Relaxed structures: C26H12Cl4GaS14

In C26H12Cl4GaS14, every S atom was replaced by Se or Te. Each began in the structure of C26H12Cl4GaS14, and the atoms and the lattice relaxed within its symmetry.

C26H12Cl4GaS14 (P21/m), relaxed in r2SCAN+D3(BJ):
{"group": "P2_1/m", "cell": {"a": 6.987, "b": 34.352, "c": 7.571, "beta": 106.51}, "sites": [["C", "4f", 0.1808, 0.5992, 0.5116], ["C", "4f", 0.1904, 0.6394, 0.5042], ["C", "4f", 0.2117, 0.5812, 0.6823], ["C", "4f", 0.2124, 0.1831, 0.0316], ["C", "4f", 0.229, 0.6617, 0.6644], ["C", "4f", 0.2451, 0.113, 0.1538], ["C", "4f", 0.246, 0.1857, 0.2145], ["C", "4f", 0.248, 0.5321, 0.9472], ["C", "4f", 0.2492, 0.6037, 0.8432], ["C", "4f", 0.2524, 0.0724, 0.1602], ["C", "4f", 0.2527, 0.001, 0.0496], ["C", "4f", 0.2584, 0.6442, 0.8349], ["C", "4f", 0.2841, 0.0501, 0.3222], ["Cl", "2e", 0.0844, 0.75, 0.3427], ["Cl", "2e", 0.2002, 0.75, 0.9128], ["Cl", "4f", 0.4887, 0.1982, 0.7058], ["Ga", "2e", 0.3259, 0.75, 0.2111], ["H", "4f", 0.1491, 0.5818, 0.3875], ["H", "4f", 0.1697, 0.6537, 0.3729], ["H", "4f", 0.1885, 0.2068, 0.934], ["H", "4f", 0.2358, 0.6931, 0.656], ["H", "4f", 0.2538, 0.2125, 0.2909], ["H", "4f", 0.2885, 0.6615, 0.9591], ["S", "4f", 0.2048, 0.1366, 0.9455], ["S", "4f", 0.2083, 0.531, 0.7099], ["S", "4f", 0.2241, 0.0472, 0.9526], ["S", "4f", 0.2764, 0.1432, 0.3415], ["S", "4f", 0.2863, 0.578, 0.048], ["S", "4f", 0.2912, 0.5001, 0.2856], ["S", "4f", 0.3159, 0.0671, 0.5335]]}

C26H12Cl4GaS14 (P21/m), relaxed in rVV10:
{"group": "P2_1/m", "cell": {"a": 7.003, "b": 34.333, "c": 7.542, "beta": 107.06}, "sites": [["C", "4f", 0.1786, 0.5997, 0.5054], ["C", "4f", 0.1885, 0.6402, 0.4977], ["C", "4f", 0.2104, 0.5817, 0.6782], ["C", "4f", 0.2115, 0.1846, 0.0307], ["C", "4f", 0.2279, 0.6627, 0.6598], ["C", "4f", 0.2447, 0.114, 0.1557], ["C", "4f", 0.2465, 0.1874, 0.2157], ["C", "4f", 0.2492, 0.6043, 0.8409], ["C", "4f", 0.2493, 0.5322, 0.9476], ["C", "4f", 0.2527, 0.0732, 0.1633], ["C", "4f", 0.2543, 0.001, 0.0513], ["C", "4f", 0.2585, 0.6451, 0.8325], ["C", "4f", 0.2857, 0.0508, 0.3271], ["Cl", "2e", 0.0827, 0.75, 0.3431], ["Cl", "2e", 0.1934, 0.75, 0.9018], ["Cl", "4f", 0.4864, 0.1974, 0.7098], ["Ga", "2e", 0.3245, 0.75, 0.2065], ["H", "4f", 0.146, 0.5823, 0.3794], ["H", "4f", 0.1674, 0.6546, 0.3647], ["H", "4f", 0.1862, 0.2083, 0.9308], ["H", "4f", 0.2345, 0.6943, 0.6513], ["H", "4f", 0.2546, 0.2144, 0.2926], ["H", "4f", 0.2897, 0.6626, 0.9583], ["S", "4f", 0.203, 0.1376, 0.9435], ["S", "4f", 0.2065, 0.531, 0.7061], ["S", "4f", 0.2232, 0.0477, 0.9523], ["S", "4f", 0.2779, 0.1446, 0.346], ["S", "4f", 0.2887, 0.5786, 0.0497], ["S", "4f", 0.2951, 0.5, 0.2913], ["S", "4f", 0.3189, 0.0678, 0.5418]]}

C26H12Cl4GaSe14 (P21/m), relaxed in r2SCAN+D3(BJ):
{"group": "P2_1/m", "cell": {"a": 7.25, "b": 34.856, "c": 7.901, "beta": 108.28}, "sites": [["C", "4f", 0.1792, 0.6027, 0.5127], ["C", "4f", 0.1857, 0.6423, 0.5019], ["C", "4f", 0.2089, 0.5855, 0.6783], ["C", "4f", 0.2199, 0.6649, 0.6544], ["C", "4f", 0.2327, 0.1883, 0.0442], ["C", "4f", 0.2424, 0.6081, 0.831], ["C", "4f", 0.2475, 0.5336, 0.9508], ["C", "4f", 0.2481, 0.648, 0.8194], ["C", "4f", 0.2523, 0.1142, 0.1636], ["C", "4f", 0.2527, 0.5014, 0.049], ["C", "4f", 0.2552, 0.0742, 0.1697], ["C", "4f", 0.2652, 0.1909, 0.2194], ["C", "4f", 0.2831, 0.0518, 0.3224], ["Cl", "2e", 0.0886, 0.75, 0.3243], ["Cl", "2e", 0.1857, 0.75, 0.9061], ["Cl", "4f", 0.4966, 0.6989, 0.2753], ["Ga", "2e", 0.3144, 0.75, 0.1946], ["H", "4f", 0.1509, 0.5852, 0.394], ["H", "4f", 0.1664, 0.6559, 0.3743], ["H", "4f", 0.2136, 0.2117, 0.9506], ["H", "4f", 0.2245, 0.6958, 0.6445], ["H", "4f", 0.2747, 0.6657, 0.9374], ["H", "4f", 0.2771, 0.2177, 0.2909], ["Se", "4f", 0.2089, 0.5317, 0.7035], ["Se", "4f", 0.2141, 0.1391, 0.9464], ["Se", "4f", 0.2234, 0.0482, 0.9485], ["Se", "4f", 0.2849, 0.5831, 0.0518], ["Se", "4f", 0.29, 0.1464, 0.3604], ["Se", "4f", 0.2934, 0.5018, 0.296], ["Se", "4f", 0.3194, 0.0699, 0.5463]]}

C26H12Cl4GaSe14 (P21/m), relaxed in rVV10:
{"group": "P2_1/m", "cell": {"a": 7.26, "b": 34.859, "c": 7.889, "beta": 108.7}, "sites": [["C", "4f", 0.1754, 0.6042, 0.504], ["C", "4f", 0.1826, 0.6441, 0.4935], ["C", "4f", 0.2068, 0.5868, 0.6711], ["C", "4f", 0.2185, 0.6667, 0.6477], ["C", "4f", 0.2293, 0.1901, 0.0464], ["C", "4f", 0.2426, 0.6095, 0.8254], ["C", "4f", 0.2486, 0.6496, 0.8143], ["C", "4f", 0.2492, 0.534, 0.9485], ["C", "4f", 0.2508, 0.1149, 0.1663], ["C", "4f", 0.2539, 0.0747, 0.1726], ["C", "4f", 0.2539, 0.5017, 0.0474], ["C", "4f", 0.2643, 0.1927, 0.2233], ["C", "4f", 0.2837, 0.052, 0.3256], ["Cl", "2e", 0.0919, 0.75, 0.3251], ["Cl", "2e", 0.1831, 0.75, 0.8967], ["Cl", "4f", 0.496, 0.1981, 0.7296], ["Ga", "2e", 0.3177, 0.75, 0.1902], ["H", "4f", 0.1456, 0.5868, 0.3835], ["H", "4f", 0.1621, 0.6578, 0.3647], ["H", "4f", 0.2078, 0.2136, 0.9512], ["H", "4f", 0.2231, 0.6978, 0.6381], ["H", "4f", 0.2764, 0.2196, 0.296], ["H", "4f", 0.2768, 0.6673, 0.9338], ["Se", "4f", 0.2056, 0.5321, 0.6956], ["Se", "4f", 0.21, 0.1403, 0.9451], ["Se", "4f", 0.2189, 0.0486, 0.9453], ["Se", "4f", 0.2893, 0.5844, 0.0514], ["Se", "4f", 0.292, 0.1475, 0.3675], ["Se", "4f", 0.2972, 0.5023, 0.2995], ["Se", "4f", 0.3235, 0.07, 0.555]]}

C26H12Cl4GaTe14 (P21/m), relaxed in r2SCAN+D3(BJ):
{"group": "P2_1/m", "cell": {"a": 7.7, "b": 35.833, "c": 8.517, "beta": 112.07}, "sites": [["C", "4f", 0.1715, 0.6066, 0.5162], ["C", "4f", 0.174, 0.6451, 0.4992], ["C", "4f", 0.1988, 0.5909, 0.6738], ["C", "4f", 0.2004, 0.6682, 0.638], ["C", "4f", 0.2248, 0.6141, 0.8129], ["C", "4f", 0.2253, 0.6528, 0.7943], ["C", "4f", 0.2442, 0.5367, 0.9601], ["C", "4f", 0.2544, 0.5057, 0.0538], ["C", "4f", 0.2649, 0.0757, 0.184], ["C", "4f", 0.2669, 0.1935, 0.0588], ["C", "4f", 0.2684, 0.1148, 0.1776], ["C", "4f", 0.2864, 0.0531, 0.3224], ["C", "4f", 0.2992, 0.1963, 0.2232], ["Cl", "2e", 0.0876, 0.75, 0.2901], ["Cl", "2e", 0.1406, 0.75, 0.8853], ["Cl", "4f", 0.4609, 0.7, 0.2343], ["Ga", "2e", 0.2833, 0.75, 0.1593], ["H", "4f", 0.1497, 0.5889, 0.4073], ["H", "4f", 0.1575, 0.6573, 0.378], ["H", "4f", 0.2017, 0.6982, 0.6245], ["H", "4f", 0.2456, 0.6711, 0.9013], ["H", "4f", 0.2552, 0.2165, 0.9727], ["H", "4f", 0.3178, 0.2231, 0.2863], ["Te", "4f", 0.2072, 0.5329, 0.7037], ["Te", "4f", 0.2285, 0.048, 0.9509], ["Te", "4f", 0.2301, 0.1411, 0.9501], ["Te", "4f", 0.2757, 0.5915, 0.0532], ["Te", "4f", 0.3029, 0.5048, 0.3128], ["Te", "4f", 0.3147, 0.1506, 0.3817], ["Te", "4f", 0.3305, 0.0724, 0.5624]]}

C26H12Cl4GaTe14 (P21/m), relaxed in rVV10:
{"group": "P2_1/m", "cell": {"a": 7.701, "b": 35.959, "c": 8.541, "beta": 112.44}, "sites": [["C", "4f", 0.1752, 0.608, 0.5099], ["C", "4f", 0.1797, 0.6466, 0.494], ["C", "4f", 0.2029, 0.5921, 0.6678], ["C", "4f", 0.2088, 0.6696, 0.6345], ["C", "4f", 0.2314, 0.6151, 0.8082], ["C", "4f", 0.2343, 0.654, 0.7912], ["C", "4f", 0.2475, 0.5369, 0.9558], ["C", "4f", 0.2498, 0.1952, 0.0584], ["C", "4f", 0.2533, 0.5058, 0.048], ["C", "4f", 0.2596, 0.0763, 0.1833], ["C", "4f", 0.262, 0.1154, 0.1766], ["C", "4f", 0.2804, 0.1978, 0.223], ["C", "4f", 0.2815, 0.0533, 0.3205], ["Cl", "2e", 0.1138, 0.75, 0.2965], ["Cl", "2e", 0.1631, 0.75, 0.8846], ["Cl", "4f", 0.4924, 0.6994, 0.2381], ["Ga", "2e", 0.3103, 0.75, 0.1626], ["H", "4f", 0.1515, 0.5904, 0.3995], ["H", "4f", 0.1622, 0.659, 0.3723], ["H", "4f", 0.2119, 0.6997, 0.622], ["H", "4f", 0.2335, 0.2183, 0.9712], ["H", "4f", 0.2565, 0.6721, 0.8995], ["H", "4f", 0.2928, 0.2245, 0.2867], ["Te", "4f", 0.2082, 0.5333, 0.6953], ["Te", "4f", 0.2174, 0.0486, 0.9434], ["Te", "4f", 0.2269, 0.1425, 0.9479], ["Te", "4f", 0.2837, 0.5923, 0.052], ["Te", "4f", 0.2996, 0.5051, 0.3103], ["Te", "4f", 0.3049, 0.1513, 0.3837], ["Te", "4f", 0.3274, 0.072, 0.5661]]}

C26H12Cl4GaSe14 (P21/m), held on the lattice of C26H12Cl4GaS14, relaxed in r2SCAN+D3(BJ):
{"group": "P2_1/m", "cell": {"a": 6.983, "b": 34.423, "c": 7.573, "beta": 106.64}, "sites": [["C", "4f", 0.1686, 0.604, 0.4875], ["C", "4f", 0.1783, 0.644, 0.4769], ["C", "4f", 0.2022, 0.5864, 0.6592], ["C", "4f", 0.2182, 0.6667, 0.6356], ["C", "4f", 0.2377, 0.1906, 0.0559], ["C", "4f", 0.2413, 0.6092, 0.818], ["C", "4f", 0.2481, 0.5338, 0.9418], ["C", "4f", 0.2491, 0.6495, 0.8068], ["C", "4f", 0.2508, 0.1152, 0.1714], ["C", "4f", 0.2519, 0.0747, 0.1736], ["C", "4f", 0.2546, 0.5011, 0.0439], ["C", "4f", 0.2707, 0.1924, 0.2377], ["C", "4f", 0.2851, 0.0516, 0.3302], ["Cl", "2e", 0.0659, 0.75, 0.321], ["Cl", "2e", 0.179, 0.75, 0.8868], ["Cl", "4f", 0.4915, 0.6989, 0.267], ["Ga", "2e", 0.3019, 0.75, 0.1839], ["H", "4f", 0.1347, 0.5864, 0.3639], ["H", "4f", 0.1568, 0.6579, 0.3445], ["H", "4f", 0.2208, 0.2147, 0.9611], ["H", "4f", 0.2251, 0.698, 0.6256], ["H", "4f", 0.2796, 0.6672, 0.9298], ["H", "4f", 0.2855, 0.2192, 0.3152], ["Se", "4f", 0.1997, 0.532, 0.6846], ["Se", "4f", 0.2143, 0.0491, 0.9418], ["Se", "4f", 0.2145, 0.1413, 0.9489], ["Se", "4f", 0.2877, 0.5839, 0.0467], ["Se", "4f", 0.2919, 0.1468, 0.3788], ["Se", "4f", 0.3, 0.5024, 0.3001], ["Se", "4f", 0.3267, 0.0694, 0.5634]]}

C26H12Cl4GaSe14 (P21/m), held on the lattice of C26H12Cl4GaS14, relaxed in rVV10:
{"group": "P2_1/m", "cell": {"a": 7.001, "b": 34.331, "c": 7.539, "beta": 106.96}, "sites": [["C", "4f", 0.1694, 0.6059, 0.4776], ["C", "4f", 0.1818, 0.6463, 0.4686], ["C", "4f", 0.2033, 0.5879, 0.6506], ["C", "4f", 0.2246, 0.6689, 0.6301], ["C", "4f", 0.2345, 0.193, 0.0583], ["C", "4f", 0.2444, 0.1163, 0.1723], ["C", "4f", 0.2458, 0.0755, 0.1742], ["C", "4f", 0.246, 0.6106, 0.812], ["C", "4f", 0.2511, 0.534, 0.9367], ["C", "4f", 0.2558, 0.5011, 0.039], ["C", "4f", 0.2561, 0.6512, 0.8025], ["C", "4f", 0.2671, 0.1946, 0.2419], ["C", "4f", 0.2828, 0.0519, 0.3312], ["Cl", "2e", 0.0684, 0.75, 0.3224], ["Cl", "2e", 0.1779, 0.75, 0.8775], ["Cl", "4f", 0.4998, 0.6982, 0.263], ["Ga", "2e", 0.3046, 0.75, 0.18], ["H", "4f", 0.1336, 0.5885, 0.3515], ["H", "4f", 0.1601, 0.6605, 0.3351], ["H", "4f", 0.2182, 0.2172, 0.9624], ["H", "4f", 0.2332, 0.7004, 0.6213], ["H", "4f", 0.2829, 0.2214, 0.3218], ["H", "4f", 0.2891, 0.6689, 0.928], ["Se", "4f", 0.1955, 0.5325, 0.6735], ["Se", "4f", 0.2033, 0.0499, 0.9354], ["Se", "4f", 0.2096, 0.1431, 0.9464], ["Se", "4f", 0.2868, 0.148, 0.385], ["Se", "4f", 0.2956, 0.5849, 0.0453], ["Se", "4f", 0.3045, 0.5028, 0.3009], ["Se", "4f", 0.3281, 0.0696, 0.5708]]}
